Relaxed structures: ScPt5Sb

A uniaxial stress strained ScPt5Sb along [100]. Positive strain is tensile. Indices refer to the conventional cell of the ordered crystal (P4/mmm). The atoms and the rest of the lattice relaxed, so that the only stress is the imposed one.

ScPt5Sb (P4/mmm), relaxed in OFR2 (VASP):
{"group": "P4/mmm", "cell": {"a": 4.002, "c": 7.476}, "sites": [["Pt", "1c", 0.5, 0.5, 0], ["Pt", "4i", 0, 0.5, 0.2612], ["Sb", "1d", 0.5, 0.5, 0.5], ["Sc", "1a", 0, 0, 0]]}

ScPt5Sb (P4/mmm), relaxed in HISS+SOC (our DFT code):
{"group": "P4/mmm", "cell": {"a": 4.007, "c": 7.39}, "sites": [["Pt", "1c", 0.5, 0.5, 0], ["Pt", "4i", 0, 0.5, 0.2642], ["Sb", "1d", 0.5, 0.5, 0.5], ["Sc", "1a", 0, 0, 0]]}

ScPt5Sb (P4/mmm), +1.2% uniaxial strain along [100], relaxed in r2SCAN (our DFT code):
{"group": "Pmmm", "cell": {"a": 4.007, "b": 4.069, "c": 7.45}, "sites": [["Pt", "1f", 0.5, 0.5, 0], ["Pt", "2r", 0, 0.5, 0.2616], ["Pt", "2s", 0.5, 0, 0.2623], ["Sb", "1h", 0.5, 0.5, 0.5], ["Sc", "1a", 0, 0, 0]]}

ScPt5Sb (P4/mmm), +1.2% uniaxial strain along [100], relaxed in PBEsol (our DFT code):
{"group": "Pmmm", "cell": {"a": 3.977, "b": 4.04, "c": 7.432}, "sites": [["Pt", "1f", 0.5, 0.5, 0], ["Pt", "2r", 0, 0.5, 0.2606], ["Pt", "2s", 0.5, 0, 0.2615], ["Sb", "1h", 0.5, 0.5, 0.5], ["Sc", "1a", 0, 0, 0]]}

ScPt5Sb (P4/mmm), +1.2% uniaxial strain along [100], relaxed in OFR2 (VASP):
{"group": "Pmmm", "cell": {"a": 3.986, "b": 4.05, "c": 7.442}, "sites": [["Pt", "1f", 0.5, 0.5, 0], ["Pt", "2r", 0, 0.5, 0.2609], ["Pt", "2s", 0.5, 0, 0.2618], ["Sb", "1h", 0.5, 0.5, 0.5], ["Sc", "1a", 0, 0, 0]]}

ScPt5Sb (P4/mmm), +1.2% uniaxial strain along [100], relaxed in HSE06 (our DFT code):
{"group": "Pmmm", "cell": {"a": 4.017, "b": 4.078, "c": 7.356}, "sites": [["Pt", "1f", 0.5, 0.5, 0], ["Pt", "2r", 0, 0.5, 0.2637], ["Pt", "2s", 0.5, 0, 0.2644], ["Sb", "1h", 0.5, 0.5, 0.5], ["Sc", "1a", 0, 0, 0]]}

ScPt5Sb (P4/mmm), +1.2% uniaxial strain along [100], relaxed in HISS+SOC (our DFT code):
{"group": "Pmmm", "cell": {"a": 3.999, "b": 4.055, "c": 7.343}, "sites": [["Pt", "1f", 0.5, 0.5, 0], ["Pt", "2r", 0, 0.5, 0.2642], ["Pt", "2s", 0.5, 0, 0.2649], ["Sb", "1h", 0.5, 0.5, 0.5], ["Sc", "1a", 0, 0, 0]]}

ScPt5Sb (P4/mmm), +2.4% uniaxial strain along [100], relaxed in r2SCAN (our DFT code):
{"group": "Pmmm", "cell": {"a": 3.996, "b": 4.118, "c": 7.412}, "sites": [["Pt", "1f", 0.5, 0.5, 0], ["Pt", "2r", 0, 0.5, 0.2614], ["Pt", "2s", 0.5, 0, 0.2629], ["Sb", "1h", 0.5, 0.5, 0.5], ["Sc", "1a", 0, 0, 0]]}

ScPt5Sb (P4/mmm), +2.4% uniaxial strain along [100], relaxed in PBEsol (our DFT code):
{"group": "Pmmm", "cell": {"a": 3.965, "b": 4.088, "c": 7.396}, "sites": [["Pt", "1f", 0.5, 0.5, 0], ["Pt", "2r", 0, 0.5, 0.2604], ["Pt", "2s", 0.5, 0, 0.2621], ["Sb", "1h", 0.5, 0.5, 0.5], ["Sc", "1a", 0, 0, 0]]}

ScPt5Sb (P4/mmm), +2.4% uniaxial strain along [100], relaxed in OFR2 (VASP):
{"group": "Pmmm", "cell": {"a": 3.974, "b": 4.098, "c": 7.406}, "sites": [["Pt", "1f", 0.5, 0.5, 0], ["Pt", "2r", 0, 0.5, 0.2607], ["Pt", "2s", 0.5, 0, 0.2623], ["Sb", "1h", 0.5, 0.5, 0.5], ["Sc", "1a", 0, 0, 0]]}

ScPt5Sb (P4/mmm), +2.4% uniaxial strain along [100], relaxed in HSE06 (our DFT code):
{"group": "Pmmm", "cell": {"a": 4.005, "b": 4.126, "c": 7.323}, "sites": [["Pt", "1f", 0.5, 0.5, 0], ["Pt", "2r", 0, 0.5, 0.2635], ["Pt", "2s", 0.5, 0, 0.2651], ["Sb", "1h", 0.5, 0.5, 0.5], ["Sc", "1a", 0, 0, 0]]}

ScPt5Sb (P4/mmm), +2.4% uniaxial strain along [100], relaxed in HISS+SOC (our DFT code):
{"group": "Pmmm", "cell": {"a": 3.989, "b": 4.103, "c": 7.307}, "sites": [["Pt", "1f", 0.5, 0.5, 0], ["Pt", "2r", 0, 0.5, 0.2641], ["Pt", "2s", 0.5, 0, 0.2656], ["Sb", "1h", 0.5, 0.5, 0.5], ["Sc", "1a", 0, 0, 0]]}

ScPt5Sb (P4/mmm), +3.6% uniaxial strain along [100], relaxed in r2SCAN (our DFT code):
{"group": "Pmmm", "cell": {"a": 3.985, "b": 4.166, "c": 7.376}, "sites": [["Pt", "1f", 0.5, 0.5, 0], ["Pt", "2r", 0, 0.5, 0.2612], ["Pt", "2s", 0.5, 0, 0.2635], ["Sb", "1h", 0.5, 0.5, 0.5], ["Sc", "1a", 0, 0, 0]]}

ScPt5Sb (P4/mmm), +3.6% uniaxial strain along [100], relaxed in PBEsol (our DFT code):
{"group": "Pmmm", "cell": {"a": 3.955, "b": 4.136, "c": 7.358}, "sites": [["Pt", "1f", 0.5, 0.5, 0], ["Pt", "2r", 0, 0.5, 0.2603], ["Pt", "2s", 0.5, 0, 0.2627], ["Sb", "1h", 0.5, 0.5, 0.5], ["Sc", "1a", 0, 0, 0]]}

ScPt5Sb (P4/mmm), +3.6% uniaxial strain along [100], relaxed in OFR2 (VASP):
{"group": "Pmmm", "cell": {"a": 3.964, "b": 4.146, "c": 7.368}, "sites": [["Pt", "1f", 0.5, 0.5, 0], ["Pt", "2r", 0, 0.5, 0.2605], ["Pt", "2s", 0.5, 0, 0.263], ["Sb", "1h", 0.5, 0.5, 0.5], ["Sc", "1a", 0, 0, 0]]}

ScPt5Sb (P4/mmm), +3.6% uniaxial strain along [100], relaxed in HSE06 (our DFT code):
{"group": "Pmmm", "cell": {"a": 3.992, "b": 4.174, "c": 7.294}, "sites": [["Pt", "1f", 0.5, 0.5, 0], ["Pt", "2r", 0, 0.5, 0.2634], ["Pt", "2s", 0.5, 0, 0.2657], ["Sb", "1h", 0.5, 0.5, 0.5], ["Sc", "1a", 0, 0, 0]]}

ScPt5Sb (P4/mmm), +3.6% uniaxial strain along [100], relaxed in HISS+SOC (our DFT code):
{"group": "Pmmm", "cell": {"a": 3.976, "b": 4.151, "c": 7.277}, "sites": [["Pt", "1f", 0.5, 0.5, 0], ["Pt", "2r", 0, 0.5, 0.2639], ["Pt", "2s", 0.5, 0, 0.2662], ["Sb", "1h", 0.5, 0.5, 0.5], ["Sc", "1a", 0, 0, 0]]}

ScPt5Sb (P4/mmm), +3.6% uniaxial strain along [100], other dimensions held, relaxed in r2SCAN (our DFT code):
{"group": "Pmmm", "cell": {"a": 4.021, "b": 4.166, "c": 7.487}, "sites": [["Pt", "1f", 0.5, 0.5, 0], ["Pt", "2r", 0, 0.5, 0.2604], ["Pt", "2s", 0.5, 0, 0.2618], ["Sb", "1h", 0.5, 0.5, 0.5], ["Sc", "1a", 0, 0, 0]]}

ScPt5Sb (P4/mmm), +3.6% uniaxial strain along [100], other dimensions held, relaxed in PBEsol (our DFT code):
{"group": "Pmmm", "cell": {"a": 3.992, "b": 4.136, "c": 7.466}, "sites": [["Pt", "1f", 0.5, 0.5, 0], ["Pt", "2r", 0, 0.5, 0.2595], ["Pt", "2s", 0.5, 0, 0.261], ["Sb", "1h", 0.5, 0.5, 0.5], ["Sc", "1a", 0, 0, 0]]}

ScPt5Sb (P4/mmm), +3.6% uniaxial strain along [100], other dimensions held, relaxed in OFR2 (VASP):
{"group": "Pmmm", "cell": {"a": 4.002, "b": 4.146, "c": 7.476}, "sites": [["Pt", "1f", 0.5, 0.5, 0], ["Pt", "2r", 0, 0.5, 0.2598], ["Pt", "2s", 0.5, 0, 0.2612], ["Sb", "1h", 0.5, 0.5, 0.5], ["Sc", "1a", 0, 0, 0]]}

ScPt5Sb (P4/mmm), +3.6% uniaxial strain along [100], other dimensions held, relaxed in HSE06 (our DFT code):
{"group": "Pmmm", "cell": {"a": 4.029, "b": 4.174, "c": 7.395}, "sites": [["Pt", "1f", 0.5, 0.5, 0], ["Pt", "2r", 0, 0.5, 0.2628], ["Pt", "2s", 0.5, 0, 0.2642], ["Sb", "1h", 0.5, 0.5, 0.5], ["Sc", "1a", 0, 0, 0]]}

ScPt5Sb (P4/mmm), +3.6% uniaxial strain along [100], other dimensions held, relaxed in HISS+SOC (our DFT code):
{"group": "Pmmm", "cell": {"a": 4.007, "b": 4.151, "c": 7.39}, "sites": [["Pt", "1f", 0.5, 0.5, 0], ["Pt", "2r", 0, 0.5, 0.2632], ["Pt", "2s", 0.5, 0, 0.2647], ["Sb", "1h", 0.5, 0.5, 0.5], ["Sc", "1a", 0, 0, 0]]}
